Relaxed structures: Ti2SiGeO8

Biaxial strain was applied to Ti2SiGeO8 in the (001) plane. Positive strain is tensile. Indices refer to the conventional cell of the ordered crystal (Imm2). On the tetragonal axes of the simpler crystal in which Si and Ge aren't told apart, (001) is of the type {001}. The atoms and the rest of the lattice relaxed, so that the only stress is the imposed one.

Ti2SiGeO8 (Imm2), relaxed in LDA (Quantum ESPRESSO):
{"group": "Imm2", "cell": {"a": 6.193, "b": 6.236, "c": 5.752}, "sites": [["Ge", "2a", 0, 0, 0.5035], ["O", "4c", 0.1899, 0.5, 0.4775], ["O", "4c", 0.1901, 0.5, 0.0191], ["O", "4d", 0, 0.197, 0.7433], ["O", "4d", 0, 0.2024, 0.2565], ["Si", "2b", 0, 0.5, 0.2524], ["Ti", "2a", 0, 0, 0.0028], ["Ti", "2b", 0, 0.5, 0.7485]]}

Ti2SiGeO8 (Imm2), -1% biaxial strain in the (001) plane, relaxed in r2SCAN (VASP):
{"group": "Imm2", "cell": {"a": 6.19, "b": 6.231, "c": 5.837}, "sites": [["Ge", "2a", 0, 0, 0.5034], ["O", "4c", 0.1898, 0.5, 0.4764], ["O", "4c", 0.1903, 0.5, 0.0201], ["O", "4d", 0, 0.1968, 0.7418], ["O", "4d", 0, 0.2019, 0.2578], ["Si", "2b", 0, 0.5, 0.2526], ["Ti", "2a", 0, 0, 0.0024], ["Ti", "2b", 0, 0.5, 0.7493]]}

Ti2SiGeO8 (Imm2), -1% biaxial strain in the (001) plane, relaxed in PBEsol (ABINIT):
{"group": "Imm2", "cell": {"a": 6.182, "b": 6.222, "c": 5.827}, "sites": [["Ge", "2a", 0, 0, 0.5037], ["O", "4c", 0.1898, 0.5, 0.0192], ["O", "4c", 0.19, 0.5, 0.4772], ["O", "4d", 0, 0.1969, 0.743], ["O", "4d", 0, 0.202, 0.2566], ["Si", "2b", 0, 0.5, 0.2526], ["Ti", "2a", 0, 0, 0.0029], ["Ti", "2b", 0, 0.5, 0.7487]]}

Ti2SiGeO8 (Imm2), -2% biaxial strain in the (001) plane, relaxed in r2SCAN (VASP):
{"group": "Imm2", "cell": {"a": 6.128, "b": 6.168, "c": 5.879}, "sites": [["Ge", "2a", 0, 0, 0.5034], ["O", "4c", 0.1902, 0.5, 0.4759], ["O", "4c", 0.1905, 0.5, 0.0203], ["O", "4d", 0, 0.1968, 0.7414], ["O", "4d", 0, 0.2022, 0.2582], ["Si", "2b", 0, 0.5, 0.2526], ["Ti", "2a", 0, 0, 0.0029], ["Ti", "2b", 0, 0.5, 0.7497]]}

Ti2SiGeO8 (Imm2), -2% biaxial strain in the (001) plane, relaxed in PBEsol (ABINIT):
{"group": "Imm2", "cell": {"a": 6.119, "b": 6.159, "c": 5.871}, "sites": [["Ge", "2a", 0, 0, 0.5037], ["O", "4c", 0.19, 0.5, 0.0194], ["O", "4c", 0.1903, 0.5, 0.4765], ["O", "4d", 0, 0.1969, 0.7425], ["O", "4d", 0, 0.2022, 0.2571], ["Si", "2b", 0, 0.5, 0.2526], ["Ti", "2a", 0, 0, 0.0036], ["Ti", "2b", 0, 0.5, 0.7492]]}

Ti2SiGeO8 (Imm2), -3% biaxial strain in the (001) plane, relaxed in r2SCAN (VASP):
{"group": "Imm2", "cell": {"a": 6.065, "b": 6.105, "c": 5.925}, "sites": [["Ge", "2a", 0, 0, 0.5033], ["O", "4c", 0.1904, 0.5, 0.4752], ["O", "4c", 0.1907, 0.5, 0.0204], ["O", "4d", 0, 0.1967, 0.7409], ["O", "4d", 0, 0.2023, 0.2585], ["Si", "2b", 0, 0.5, 0.2527], ["Ti", "2a", 0, 0, 0.0035], ["Ti", "2b", 0, 0.5, 0.7503]]}

Ti2SiGeO8 (Imm2), -3% biaxial strain in the (001) plane, relaxed in PBEsol (ABINIT):
{"group": "Imm2", "cell": {"a": 6.057, "b": 6.096, "c": 5.918}, "sites": [["Ge", "2a", 0, 0, 0.5037], ["O", "4c", 0.1901, 0.5, 0.0196], ["O", "4c", 0.1906, 0.5, 0.4757], ["O", "4d", 0, 0.1968, 0.742], ["O", "4d", 0, 0.2022, 0.2575], ["Si", "2b", 0, 0.5, 0.2527], ["Ti", "2a", 0, 0, 0.0043], ["Ti", "2b", 0, 0.5, 0.7498]]}

Ti2SiGeO8 (Imm2), -3% biaxial strain in the (001) plane, relaxed in LDA (Quantum ESPRESSO):
{"group": "Imm2", "cell": {"a": 6.007, "b": 6.049, "c": 5.887}, "sites": [["Ge", "2a", 0, 0, 0.5035], ["O", "4c", 0.1905, 0.5, 0.0196], ["O", "4c", 0.1907, 0.5, 0.4754], ["O", "4d", 0, 0.1967, 0.7419], ["O", "4d", 0, 0.2027, 0.2579], ["Si", "2b", 0, 0.5, 0.2524], ["Ti", "2a", 0, 0, 0.0047], ["Ti", "2b", 0, 0.5, 0.7499]]}

Ti2SiGeO8 (Imm2), -3% biaxial strain in the (001) plane, other dimensions held, relaxed in r2SCAN (VASP):
{"group": "Imm2", "cell": {"a": 6.065, "b": 6.105, "c": 5.797}, "sites": [["Ge", "2a", 0, 0, 0.5025], ["O", "4c", 0.1907, 0.5, 0.4762], ["O", "4c", 0.1915, 0.5, 0.0202], ["O", "4d", 0, 0.197, 0.7415], ["O", "4d", 0, 0.2035, 0.2584], ["Si", "2b", 0, 0.5, 0.2521], ["Ti", "2a", 0, 0, 0.0033], ["Ti", "2b", 0, 0.5, 0.7497]]}

Ti2SiGeO8 (Imm2), -3% biaxial strain in the (001) plane, other dimensions held, relaxed in PBEsol (ABINIT):
{"group": "Imm2", "cell": {"a": 6.057, "b": 6.096, "c": 5.785}, "sites": [["Ge", "2a", 0, 0, 0.5031], ["O", "4c", 0.1909, 0.5, 0.4767], ["O", "4c", 0.1911, 0.5, 0.0192], ["O", "4d", 0, 0.1972, 0.7427], ["O", "4d", 0, 0.2036, 0.2574], ["Si", "2b", 0, 0.5, 0.252], ["Ti", "2a", 0, 0, 0.004], ["Ti", "2b", 0, 0.5, 0.749]]}
